Tetragonal PbSi2Ge3 from first principles

PbSi2Ge3 was derived from SnSi2Ge3 (I-4m2; itself made from SiGe by substitution) by replacing Sn by Pb.

Structure relaxed by PBE in the program GPAW. Relaxed separately: the machine-learned potential PET-MAD-S 1.6.

Computing times, on virtual CPUs of a shared server
Method | k-points | One run
PBE (GPAW) | 11×11×11 | 2.8 min on 8 CPUs
PET-MAD-S 1.6 | n/a | under 1 s on 1 CPU
One run is the wall time to compute the 6-atom cell from scratch, at fixed geometry with those k-points, plus any analysis of its bands, orbitals and charges, which differs between methods.

The density of states is a broadened average over interpolated bands, and can be 20% or more from the value at the Fermi level itself.

data_PbSi2Ge3
_symmetry_space_group_name_H-M 'I-4m2'
_symmetry_Int_Tables_number 119
_cell_length_a 4.123
_cell_length_b 4.123
_cell_length_c 17.857
_cell_angle_alpha 90
_cell_angle_beta 90
_cell_angle_gamma 90
loop_
_atom_site_label
_atom_site_fract_x
_atom_site_fract_y
_atom_site_fract_z
Si1 0 0 0.1731
Ge1 0.5 0 0.25
Ge2 0 0.5 0.0976
Pb1 0 0 0.5

At 0 K, PET-MAD-S 1.6 finds no imaginary vibration at the zone centre. In PBE it is unstable against its elements.

Property | Method and value
Formation energy (eV/atom) | PBE gives 0.166, PET-MAD-S 1.6 gives 0.146
Volume per atom (Å³) | PBE gives 25.29, PET-MAD-S 1.6 gives 24.55
Bulk modulus (GPa) | PET-MAD-S 1.6 gives 64
Density of states at E_F (states/eV per atom) | PBE gives 0.05

It has no band gap in PBE.